Crystal record: SrInZn2Ga (Imm2)

SrInZn2Ga was derived from SrMgZn2Ga (Imm2) by replacing Mg by In.

How was it computed?
Structure relaxed by r2SCAN in our DFT code. Relaxed separately: PBEsol (our DFT code).

Computing times, on virtual CPUs of a shared AMD EPYC server
Method | k-points | One run
r2SCAN (our DFT code) | 9×9×9 | 92 s on 1 CPU
PBEsol (our DFT code) | 9×9×9 | 63 s on 1 CPU
r2SCAN+SOC (our DFT code) | 9×9×9 | 1.9 min on 2 CPUs
HSE06 (our DFT code) | 7×7×7 | 62 s on 4 CPUs
HISS (our DFT code) | 7×7×7 | 69 s on 4 CPUs
One run is the wall time to compute the 5-atom cell from scratch, at fixed geometry with those k-points, plus any analysis of its bands, orbitals and charges, which differs between methods.

The plasma energy is the unscreened one, from the bands' slopes on the Fermi surface, which was sampled on a fine grid of its own, and not on the k-mesh. It is not the plasmon's energy, which is shifted by transitions between bands. Among metals that have been measured, Drude fits to optical data mostly come within 10% of such values for simple and noble metals. They are up to about 40% lower for transition metals and their compounds, and lower still for strongly correlated ones. The mean over directions is a root mean square. The resistivity is only the part that phonons cause in a perfect, ordered crystal, by the Boltzmann equation with harmonic phonons and no thermal expansion. In tests, half of 74 compounds measured 1.1 to 2 times r2SCAN's value, or 1.2 to 2.1 times PBEsol's, in part from their defects. A quarter measured more, carbides often several times as much, and a few about a third less than was computed. The mean over directions is the inverse of the mean conductivity, and is near a polycrystal's value.

Where are the atoms?
The crystal is orthorhombic (Imm2). Its primitive cell in fractional coordinates:
a, b, c = 4.393, 4.393, 6.46 Å; α, β, γ = 109.88°, 109.88°, 90°
In 0.7525 0.2525 0.505
Zn 0.3896 0.3896 0.7793
Zn 0.2507 0.7507 0.5014
Ga 0.6101 0.6101 0.2202
Sr 0.0012 0.0012 0.0023

What is known of its stability?
At 0 K, r2SCAN finds no imaginary vibration in a supercell of 135 atoms.

What does the calculation predict?
Property | r2SCAN | PBEsol
Formation energy (eV/atom) | −0.386 | −0.333
Volume per atom (Å³) | 21.86 | 21.29
Resistivity from phonons at 300 K (mean over directions), in μΩ cm | 15.1 | 14.3
Drude plasma energy (mean over directions), in eV | 5.65 | 5.67

It has no band gap in r2SCAN. It has none in HSE06 or HISS either. SOGGA11 in the program VASP disagrees on the volume per atom, giving 24.09 Å³.